Crystal record: Li4TlCrO4 (Fmm2)

The starting structure is that of Li5CoO4 (Aea2), with Co replaced by Cr, and the Li on one of its sites replaced by Tl.

VASP relaxed the atoms and the lattice in PBE+U, with PBE PAW potentials (Li_sv, O, Cr_pv, Tl_d), a 520 eV cutoff, Gaussian smearing of 0.05 eV, U = 3.7 eV on Cr d and 5×3×3 k-points along the computed cell's own vectors. r2SCAN was run once at that geometry, with no U, from the same starting spins. Its potential for Cr has the 3p shell in the core. The spins are collinear and spin–orbit coupling is left out, so no moment has an orbital part. An atom's moment is the part within a sphere round it, so the atoms' moments needn't add up to the cell's. In a test, such moments on V to Ni lay typically 0.2 to 0.4 μB from measured ordered moments. In a test, a search of spin orders like the one below ended with antiparallel spins for three in four known antiferromagnets, and with parallel ones for seven in eight ferromagnets.

Computing times, on virtual CPUs of a shared server
Method | k-points | Work | Runs | Total CPU time
PBE+U (VASP) | 5×3×3 | 1 cell of 20 atoms, relaxed | 3 | 18 min
r2SCAN (VASP) | 5×3×3 | 1 cell of 20 atoms, fixed geometry | 1 | 11 min
A total includes any relaxation, mostly from another method's geometry, and further runs for band edges, spin states, other properties or references, whose cells and meshes can differ.

The atoms moved far, or the cell changed much in shape, as it relaxed. So its bonds may not be those of the starting structure. The PBE+U formation energy is against the pure elements, each relaxed by the same method but with no U on Cr. It includes the fitted corrections of Wang et al. (2021) that the Materials Project uses: −0.687 eV for each O and −1.999 eV for each Cr. In a test on known compounds, such values lay typically 0.05 eV per atom from measured enthalpies, and over 0.18 in one case of ten. It doesn't show whether the crystal is stable against other compounds.

The crystal is orthorhombic, Fmm2 (No. 42), with a = 5.210 Å, b = 9.530 Å, c = 9.987 Å. These and the sites are of the conventional cell, and the computed one has 20 atoms.

Element | Site | Position | Spin moment in PBE+U (μB) | Spin moment in r2SCAN (μB)
Li | 8b | 1/4, 1/4, 0.2479 | 0.00 | 0.00
Li | 8b | 1/4, 1/4, 0.4923 | 0.00 | 0.00
O | 8c | 0, 0.1568, 0.1181 | −0.03 | −0.02
O | 8c | 0, 0.1495, 0.3774 | −0.02 | −0.02
Cr | 4a | 0, 0, 0.2379 | 2.92 | 2.87
Tl | 4a | 0, 0, 0.5742 | 0.04 | 0.03

Property | Method and value
Net spin moment of the 20-atom cell | PBE+U gives 6.00 μB, r2SCAN gives 6.01 μB
Formation energy | PBE+U gives −1.802 eV/atom
Volume | PBE+U gives 12.40 Å³ per atom

In PBE+U the state given has parallel spins, and a gap at the computed k-points. Its spins started with sizes of 4 μB on Cr. The crystal was first relaxed from a start with parallel spins, and one other pattern of signs was then tried at that geometry. The first state is the one given. The other had antiparallel spins that cancel, and lay 7 meV per atom of Cr above it. So small a difference leaves the true order open. The relaxation kept the symmetry of the atoms and their starting spins. Any distortions of under 0.02 Å were then averaged out. The crystal started in the space group Aea2 and ended in Fmm2.